Relaxed structures: Ca2GaAl2

In Ca2GaAl2, one Ga atom in 6 was replaced by Li, Zn or Sn. All runs used one cell of 30 atoms, in which the atoms and the lattice relaxed.

Ca2GaAl2 (C2/m), relaxed in PBEsol:
{"group": "C2/m", "cell": {"a": 10.851, "b": 4.439, "c": 10.985, "beta": 117.28}, "sites": [["Al", "4i", 0.0153, 0.5, 0.8855], ["Al", "4i", 0.1457, 0.5, 0.5527], ["Ca", "4i", 0.008, 0, 0.3311], ["Ca", "4i", 0.1911, 0, 0.1098], ["Ga", "4i", 0.2191, 0.5, 0.3422]]}

Ca2GaAl2 (C2/m), relaxed in r2SCAN+rVV10:
{"group": "C2/m", "cell": {"a": 10.917, "b": 4.444, "c": 11.087, "beta": 117.27}, "sites": [["Al", "4i", 0.015, 0.5, 0.886], ["Al", "4i", 0.1471, 0.5, 0.5519], ["Ca", "4i", 0.0072, 0, 0.3306], ["Ca", "4i", 0.1913, 0, 0.1103], ["Ga", "4i", 0.2182, 0.5, 0.3416]]}

Ca2GaAl2 (C2/m), relaxed in HSE06:
{"group": "C2/m", "cell": {"a": 10.998, "b": 4.468, "c": 11.162, "beta": 117.28}, "sites": [["Al", "4i", 0.0149, 0.5, 0.8864], ["Al", "4i", 0.1462, 0.5, 0.5517], ["Ca", "4i", 0.0073, 0, 0.3304], ["Ca", "4i", 0.1919, 0, 0.1103], ["Ga", "4i", 0.2181, 0.5, 0.3422]]}

Li substituting for Ga in Ca2GaAl2 (C2/m), 1 in 6, relaxed in r2SCAN:
30
Lattice="-5.5035 -6.7782 0.012 -5.5035 6.7782 0.012 5.133 0 -9.8248" pbc="T T T"
Ca -4.323 0 -8.795
Al -1.113 -4.551 -8.662
Ca 1.165 -2.262 -8.726
Al -1.095 0 -8.708
Ca 1.165 2.262 -8.726
Al -1.113 4.551 -8.662
Ca -1.958 -2.256 -6.586
Ca -1.958 2.256 -6.586
Ca -7.494 0 -6.52
Ga -5.244 -2.206 -6.367
Ga 0.281 0 -6.428
Ga -5.244 2.206 -6.367
Al -4.055 0 -5.59
Al -4.283 -4.508 -5.399
Al -4.283 4.508 -5.399
Al -1.677 -4.467 -4.355
Al -1.593 0 -4.385
Al -1.677 4.467 -4.355
Li -6.099 0 -3.517
Ga -0.669 -2.241 -3.368
Ga -0.669 2.241 -3.368
Ca -3.907 -2.273 -3.249
Ca 1.599 0 -3.225
Ca -3.907 2.273 -3.249
Al -4.772 -4.53 -1.097
Al -4.768 0 -1.093
Ca -1.558 0 -1.074
Al -4.772 4.53 -1.097
Ca -7.045 -2.302 -1.029
Ca -7.045 2.302 -1.029

Li substituting for Ga in Ca2GaAl2 (C2/m), 1 in 6, relaxed in PBEsol:
30
Lattice="-5.4541 -6.7246 0.0031 -5.4541 6.7246 0.0031 5.0713 0 -9.7159" pbc="T T T"
Ca -4.297 0 -8.709
Al -1.126 -4.517 -8.571
Ca 1.141 -2.243 -8.636
Al -1.115 0 -8.609
Ca 1.141 2.243 -8.636
Al -1.126 4.517 -8.571
Ca -1.955 -2.242 -6.514
Ca -7.44 0 -6.465
Ca -1.955 2.242 -6.514
Ga 0.275 0 -6.366
Ga -5.204 -2.192 -6.312
Ga -5.204 2.192 -6.312
Al -4.032 0 -5.532
Al -4.244 -4.475 -5.359
Al -4.244 4.475 -5.359
Al -1.671 -4.446 -4.307
Al -1.587 0 -4.336
Al -1.671 4.446 -4.307
Li -6.049 0 -3.486
Ga -0.672 -2.228 -3.333
Ga -0.672 2.228 -3.333
Ca -3.869 -2.256 -3.225
Ca 1.583 0 -3.192
Ca -3.869 2.256 -3.225
Al -4.721 -4.491 -1.101
Al -4.727 0 -1.109
Ca -1.55 0 -1.066
Al -4.721 4.491 -1.101
Ca -6.987 -2.282 -1.029
Ca -6.987 2.282 -1.029

Li substituting for Ga in Ca2GaAl2 (C2/m), 1 in 6, relaxed in r2SCAN+rVV10:
30
Lattice="-5.4884 -6.7503 0.0103 -5.4884 6.7503 0.0103 5.1159 0 -9.7995" pbc="T T T"
Ca -4.312 0 -8.772
Ca 1.16 -2.253 -8.702
Al -1.101 0 -8.686
Ca 1.16 2.253 -8.702
Al -1.116 -4.534 -8.64
Al -1.116 4.534 -8.64
Ca -1.958 -2.248 -6.572
Ca -1.958 2.248 -6.572
Ca -7.479 0 -6.507
Ga -5.231 -2.197 -6.356
Ga 0.278 0 -6.415
Ga -5.231 2.197 -6.356
Al -4.049 0 -5.574
Al -4.275 -4.49 -5.388
Al -4.275 4.49 -5.388
Al -1.587 0 -4.376
Al -1.671 -4.451 -4.345
Al -1.671 4.451 -4.345
Li -6.082 0 -3.509
Ga -0.667 -2.232 -3.359
Ga -0.667 2.232 -3.359
Ca -3.893 -2.265 -3.241
Ca 1.598 0 -3.216
Ca -3.893 2.265 -3.241
Al -4.755 -4.512 -1.097
Al -4.753 0 -1.095
Ca -1.557 0 -1.076
Al -4.755 4.512 -1.097
Ca -7.029 -2.294 -1.03
Ca -7.029 2.294 -1.03

Li substituting for Ga in Ca2GaAl2 (C2/m), 1 in 6, relaxed in HSE06:
30
Lattice="-5.5323 -6.7791 0.0071 -5.5323 6.7791 0.0071 5.1511 0 -9.8584" pbc="T T T"
Ca 1.171 -2.264 -8.761
Ca -4.347 0 -8.826
Al -1.113 0 -8.752
Ca 1.171 2.264 -8.761
Al -1.132 -4.555 -8.701
Al -1.132 4.555 -8.701
Ca -1.978 -2.261 -6.617
Ca -7.546 0 -6.556
Ca -1.978 2.261 -6.617
Ga -5.275 -2.205 -6.401
Ga 0.267 0 -6.448
Ga -5.275 2.205 -6.401
Al -4.09 0 -5.6
Al -4.303 -4.507 -5.423
Al -4.303 4.507 -5.423
Al -1.687 -4.482 -4.374
Al -1.619 0 -4.404
Al -1.687 4.482 -4.374
Li -6.143 0 -3.523
Ga -0.669 -2.243 -3.389
Ga -0.669 2.243 -3.389
Ca -3.924 -2.275 -3.258
Ca -3.924 2.275 -3.258
Ca 1.614 0 -3.231
Al -4.797 -4.534 -1.102
Al -4.785 0 -1.103
Ca -1.572 0 -1.082
Al -4.797 4.534 -1.102
Ca -7.092 -2.298 -1.043
Ca -7.092 2.298 -1.043

Zn substituting for Ga in Ca2GaAl2 (C2/m), 1 in 6, relaxed in r2SCAN:
30
Lattice="-5.4788 -6.6988 0.0083 -5.4788 6.6988 0.0083 5.1036 0 -9.8637" pbc="T T T"
Ca 1.162 -2.225 -8.778
Ca -4.309 0 -8.779
Ca 1.162 2.225 -8.778
Al -1.116 -4.475 -8.722
Al -1.108 0 -8.738
Al -1.116 4.475 -8.722
Ca -1.969 -2.242 -6.592
Ca -7.45 0 -6.56
Ca -1.969 2.242 -6.592
Ga -5.199 -2.223 -6.468
Ga 0.276 0 -6.485
Ga -5.199 2.223 -6.468
Al -4.233 0 -5.462
Al -4.259 -4.467 -5.434
Al -4.259 4.467 -5.434
Al -1.586 -4.486 -4.388
Al -1.589 0 -4.417
Al -1.586 4.486 -4.388
Ga -0.655 -2.227 -3.378
Zn -6.155 0 -3.36
Ga -0.655 2.227 -3.378
Ca -3.89 -2.234 -3.259
Ca 1.611 0 -3.253
Ca -3.89 2.234 -3.259
Al -4.761 0 -1.152
Al -4.744 -4.468 -1.115
Ca -7.018 -2.241 -1.073
Ca -1.543 0 -1.088
Ca -7.018 2.241 -1.073
Al -4.744 4.468 -1.115

Zn substituting for Ga in Ca2GaAl2 (C2/m), 1 in 6, relaxed in PBEsol:
30
Lattice="-5.4289 -6.6607 0.0006 -5.4289 6.6607 0.0006 5.0434 0 -9.7473" pbc="T T T"
Ca 1.139 -2.212 -8.682
Ca -4.283 0 -8.687
Ca 1.139 2.212 -8.682
Al -1.129 -4.448 -8.621
Al -1.12 0 -8.635
Al -1.129 4.448 -8.621
Ca -1.96 -2.227 -6.515
Ca -7.392 0 -6.497
Ca -1.96 2.227 -6.515
Ga -5.156 -2.213 -6.402
Ga 0.271 0 -6.408
Ga -5.156 2.213 -6.402
Al -4.209 -4.442 -5.387
Al -4.201 0 -5.401
Al -4.209 4.442 -5.387
Al -1.598 0 -4.363
Al -1.589 -4.464 -4.338
Al -1.589 4.464 -4.338
Ga -0.659 -2.216 -3.345
Zn -6.1 0 -3.339
Ga -0.659 2.216 -3.345
Ca -3.856 -2.224 -3.233
Ca 1.592 0 -3.22
Ca -3.856 2.224 -3.233
Al -4.711 0 -1.155
Al -4.694 -4.442 -1.116
Ca -6.957 -2.226 -1.068
Ca -1.533 0 -1.074
Ca -6.957 2.226 -1.068
Al -4.694 4.442 -1.116

Zn substituting for Ga in Ca2GaAl2 (C2/m), 1 in 6, relaxed in r2SCAN+rVV10:
30
Lattice="-5.4648 -6.6701 0.0054 -5.4648 6.6701 0.0054 5.0853 0 -9.8407" pbc="T T T"
Ca 1.155 -2.216 -8.757
Ca -4.302 0 -8.76
Ca 1.155 2.216 -8.757
Al -1.122 -4.456 -8.703
Al -1.115 0 -8.719
Al -1.122 4.456 -8.703
Ca -1.971 -2.232 -6.579
Ca -1.971 2.232 -6.579
Ga -5.189 -2.214 -6.46
Ca -7.438 0 -6.55
Ga 0.272 0 -6.474
Ga -5.189 2.214 -6.46
Al -4.23 0 -5.451
Al -4.252 -4.448 -5.426
Al -4.252 4.448 -5.426
Al -1.582 -4.468 -4.38
Al -1.586 0 -4.408
Al -1.582 4.468 -4.38
Ga -0.655 -2.217 -3.369
Zn -6.14 0 -3.354
Ga -0.655 2.217 -3.369
Ca -3.877 -2.225 -3.255
Ca -3.877 2.225 -3.255
Ca 1.609 0 -3.246
Al -4.745 0 -1.155
Al -4.728 -4.449 -1.116
Ca -7.002 -2.231 -1.078
Ca -1.541 0 -1.089
Ca -7.002 2.231 -1.078
Al -4.728 4.449 -1.116

Zn substituting for Ga in Ca2GaAl2 (C2/m), 1 in 6, relaxed in HSE06:
30
Lattice="-5.5093 -6.7134 0.0021 -5.5093 6.7134 0.0021 5.1209 0 -9.8987" pbc="T T T"
Al -1.134 -4.49 -8.759
Ca 1.167 -2.231 -8.812
Ca -4.334 0 -8.828
Al -1.126 0 -8.775
Ca 1.167 2.231 -8.812
Al -1.134 4.49 -8.759
Ca -1.985 -2.249 -6.626
Ca -7.499 0 -6.591
Ca -1.985 2.249 -6.626
Ga -5.237 -2.224 -6.495
Ga 0.269 0 -6.507
Ga -5.237 2.224 -6.495
Al -4.281 -4.475 -5.461
Al -4.236 0 -5.509
Al -4.281 4.475 -5.461
Al -1.616 -4.49 -4.408
Al -1.614 0 -4.435
Al -1.616 4.49 -4.408
Ga -0.66 -2.231 -3.397
Zn -6.205 0 -3.374
Ga -0.66 2.231 -3.397
Ca -3.915 -2.239 -3.277
Ca 1.607 0 -3.266
Ca -3.915 2.239 -3.277
Al -4.779 0 -1.157
Al -4.769 -4.477 -1.123
Ca -7.066 -2.25 -1.082
Ca -1.559 0 -1.094
Ca -7.066 2.25 -1.082
Al -4.769 4.477 -1.123

Sn substituting for Ga in Ca2GaAl2 (C2/m), 1 in 6, relaxed in r2SCAN:
30
Lattice="-5.4791 -6.7557 0.0003 -5.4791 6.7557 0.0003 5.0897 0 -9.9153" pbc="T T T"
Al -1.125 -4.511 -8.793
Ca 1.137 -2.273 -8.809
Ca -4.35 0 -8.845
Al -1.128 0 -8.776
Ca 1.137 2.273 -8.809
Al -1.125 4.511 -8.793
Ca -1.992 -2.233 -6.676
Ca -7.47 0 -6.656
Ca -1.992 2.233 -6.676
Ga -5.229 -2.254 -6.528
Ga 0.261 0 -6.513
Ga -5.229 2.254 -6.528
Al -4.296 -4.495 -5.471
Al -4.212 0 -5.528
Al -4.296 4.495 -5.471
Al -1.629 -4.405 -4.506
Al -1.629 4.405 -4.506
Al -1.592 0 -4.444
Ga -0.643 -2.247 -3.381
Sn -6.156 0 -3.375
Ga -0.643 2.247 -3.381
Ca -3.847 -2.279 -3.26
Ca 1.532 0 -3.287
Ca -3.847 2.279 -3.26
Al -4.735 -4.505 -1.12
Ca -1.509 0 -1.082
Al -4.735 4.505 -1.12
Ca -7.003 -2.275 -1.05
Al -4.68 0 -1.026
Ca -7.003 2.275 -1.05

Sn substituting for Ga in Ca2GaAl2 (C2/m), 1 in 6, relaxed in PBEsol:
30
Lattice="-5.4386 -6.7113 -0.0071 -5.4386 6.7113 -0.0071 5.0388 0 -9.7899" pbc="T T T"
Al -1.139 -4.483 -8.681
Ca 1.12 -2.258 -8.703
Ca -4.325 0 -8.746
Al -1.145 0 -8.667
Ca 1.12 2.258 -8.703
Al -1.139 4.483 -8.681
Ca -1.983 -2.22 -6.59
Ca -7.423 0 -6.577
Ca -1.983 2.22 -6.59
Ga -5.19 -2.237 -6.453
Ga -5.19 2.237 -6.453
Ga 0.259 0 -6.436
Al -4.17 0 -5.482
Al -4.259 -4.466 -5.423
Al -4.259 4.466 -5.423
Al -1.644 -4.376 -4.44
Al -1.6 0 -4.38
Al -1.644 4.376 -4.44
Ga -0.651 -2.231 -3.341
Sn -6.123 0 -3.346
Ca 1.515 0 -3.255
Ga -0.651 2.231 -3.341
Ca -3.829 -2.257 -3.235
Ca -3.829 2.257 -3.235
Al -4.686 -4.475 -1.121
Ca -1.499 0 -1.071
Al -4.686 4.475 -1.121
Ca -6.955 -2.262 -1.049
Al -4.631 0 -1.026
Ca -6.955 2.262 -1.049

Sn substituting for Ga in Ca2GaAl2 (C2/m), 1 in 6, relaxed in r2SCAN+rVV10:
30
Lattice="-5.4643 -6.7307 -0.0028 -5.4643 6.7307 -0.0028 5.0705 0 -9.8869" pbc="T T T"
Al -1.131 -4.496 -8.77
Ca 1.131 -2.265 -8.784
Ca -4.341 0 -8.824
Al -1.134 0 -8.753
Ca 1.131 2.265 -8.784
Al -1.131 4.496 -8.77
Ca -1.992 -2.225 -6.659
Ca -1.992 2.225 -6.659
Ca -7.456 0 -6.641
Ga -5.217 -2.245 -6.516
Ga 0.259 0 -6.498
Ga -5.217 2.245 -6.516
Al -4.288 -4.479 -5.46
Al -4.203 0 -5.518
Al -4.288 4.479 -5.46
Al -1.628 -4.388 -4.493
Al -1.628 4.388 -4.493
Al -1.59 0 -4.432
Ga -0.644 -2.238 -3.37
Sn -6.142 0 -3.368
Ga -0.644 2.238 -3.37
Ca -3.838 -2.269 -3.255
Ca 1.529 0 -3.279
Ca -3.838 2.269 -3.255
Al -4.718 -4.489 -1.122
Ca -6.986 -2.268 -1.053
Ca -1.507 0 -1.082
Ca -6.986 2.268 -1.053
Al -4.718 4.489 -1.122
Al -4.665 0 -1.028

Sn substituting for Ga in Ca2GaAl2 (C2/m), 1 in 6, relaxed in HSE06:
30
Lattice="-5.4999 -6.7689 -0.0028 -5.4999 6.7689 -0.0028 5.1033 0 -9.9482" pbc="T T T"
Ca -4.366 0 -8.878
Al -1.134 -4.519 -8.827
Ca 1.143 -2.278 -8.841
Al -1.139 0 -8.813
Ca 1.143 2.278 -8.841
Al -1.134 4.519 -8.827
Ca -2.003 -2.239 -6.7
Ca -7.506 0 -6.689
Ca -2.003 2.239 -6.7
Ga -5.254 -2.257 -6.55
Ga -5.254 2.257 -6.55
Ga 0.254 0 -6.536
Al -4.307 -4.507 -5.491
Al -4.23 0 -5.541
Al -4.307 4.507 -5.491
Al -1.642 -4.421 -4.525
Al -1.608 0 -4.462
Al -1.642 4.421 -4.525
Ga -0.643 -2.252 -3.397
Sn -6.176 0 -3.397
Ga -0.643 2.252 -3.397
Ca -3.862 -2.285 -3.272
Ca 1.542 0 -3.294
Ca -3.862 2.285 -3.272
Al -4.754 -4.515 -1.125
Ca -7.037 -2.279 -1.059
Ca -1.524 0 -1.087
Ca -7.037 2.279 -1.059
Al -4.754 4.515 -1.125
Al -4.702 0 -1.037
